Relaxed structures: V2Mn3CoGa2

In V2Mn3CoGa2, every Mn atom was replaced by Fe or Re. Each began in the structure of V2Mn3CoGa2, and the atoms and the lattice relaxed within its symmetry.

V2Re3CoGa2 (R3m), held on the lattice of V2Mn3CoGa2, relaxed in PBEsol (VASP):
{"group": "R3m", "cell": {"a": 4.029, "c": 19.769}, "sites": [["Co", "3a", 0, 0, 0.0009], ["Ga", "3a", 0, 0, 0.372], ["Ga", "3a", 0, 0, 0.8793], ["Re", "3a", 0, 0, 0.2507], ["Re", "3a", 0, 0, 0.4988], ["Re", "3a", 0, 0, 0.7504], ["V", "3a", 0, 0, 0.1223], ["V", "3a", 0, 0, 0.6255]]}
